Relaxed structures: Sc3In3AlN7

One point defect at a time was put into Sc3In3AlN7: N vacancy (next to 2 Al, 3 In and 1 Sc); Sc vacancy (site 2 of 3). The perfect cell has 28 atoms. Its lattice was held, and the atoms relaxed.

Sc3In3AlN7 (Cm), relaxed in PBEsol (Quantum ESPRESSO):
{"group": "Cm", "cell": {"a": 13.862, "b": 3.18, "c": 7.767, "beta": 111.68}, "sites": [["Al", "2a", 0.0729, 0.5, 0.7149], ["In", "2a", 0.2116, 0.5, 0.1357], ["In", "2a", 0.3603, 0.5, 0.5796], ["In", "2a", 0.4298, 0, 0.2864], ["N", "2a", 0.0094, 0, 0.5233], ["N", "2a", 0.0723, 0.5, 0.2166], ["N", "2a", 0.1347, 0, 0.9044], ["N", "2a", 0.2071, 0.5, 0.6461], ["N", "2a", 0.2867, 0, 0.3578], ["N", "2a", 0.355, 0.5, 0.0582], ["N", "2a", 0.4365, 0, 0.7938], ["Sc", "2a", 0.0005, 0, 0.9952], ["Sc", "2a", 0.1414, 0, 0.4333], ["Sc", "2a", 0.2819, 0, 0.8545]]}

A neutral N vacancy (next to 2 Al, 3 In and 1 Sc) in Sc3In3AlN7 (Cm), 28-atom cell, relaxed in PBEsol (Quantum ESPRESSO):
27
Lattice="-6.359 0 0 -1.5898 -6.9311 0 3.1795 2.8692 7.2174" pbc="T T T"
Sc -4.773 -6.902 0.011
Sc -6.357 -0.001 0.003
N -4.778 -4.734 0.371
N -1.589 -4.754 0.46
In -4.777 -2.561 0.983
In -1.581 -2.569 0.983
N -4.769 -0.394 1.527
N -1.588 -0.393 1.524
In -6.324 -5.151 2.122
In -3.231 -5.155 2.136
N -3.168 -2.885 2.581
N -0.004 -2.91 2.576
Sc -3.181 -0.791 3.084
Sc 0.001 -0.714 3.121
N 0.018 1.384 3.808
In -4.771 -3.402 4.167
In -1.587 -3.317 4.178
N -4.768 -0.998 4.649
N -1.595 -0.968 4.644
Al -1.46 1.033 5.265
Al 1.462 1.028 5.267
N -3.18 -3.803 5.684
N -0.001 -3.779 5.706
Sc 0.009 -1.5 6.142
Sc -3.185 -1.426 6.113
N -3.185 0.768 6.383
N 0.001 0.719 6.564

A neutral Sc vacancy (site 2 of 3) in Sc3In3AlN7 (Cm), 28-atom cell, spin-polarized, relaxed in PBEsol (Quantum ESPRESSO):
27
Lattice="-6.359 0 0 -1.5898 -6.9311 0 3.1795 2.8692 7.2174" pbc="T T T"
Sc -0.007 -0.038 0.021
N -4.736 -4.751 0.416
N -1.622 -4.769 0.434
In -4.8 -2.542 1.028
In -1.558 -2.526 1.033
N -4.67 -0.376 1.432
N -1.689 -0.362 1.437
In -6.413 -5.274 2.125
In -3.159 -5.198 2.107
N 0 -3.157 2.536
N -3.183 -2.943 2.587
Sc -3.175 -0.721 3.126
N -3.157 1.355 3.795
N -0.017 1.478 3.866
In -4.794 -3.265 4.152
In -1.553 -3.195 4.156
N -4.671 -0.998 4.753
N -1.68 -1.006 4.754
Al -1.576 1.028 5.14
Al 1.573 1.008 5.144
N -3.195 -3.745 5.694
N 0.019 -3.748 5.686
Sc 0.006 -1.405 6.079
Sc -3.182 -1.458 6.222
N 0.004 0.725 6.513
N -3.18 0.744 6.552
Sc -1.585 -4.08 7.132
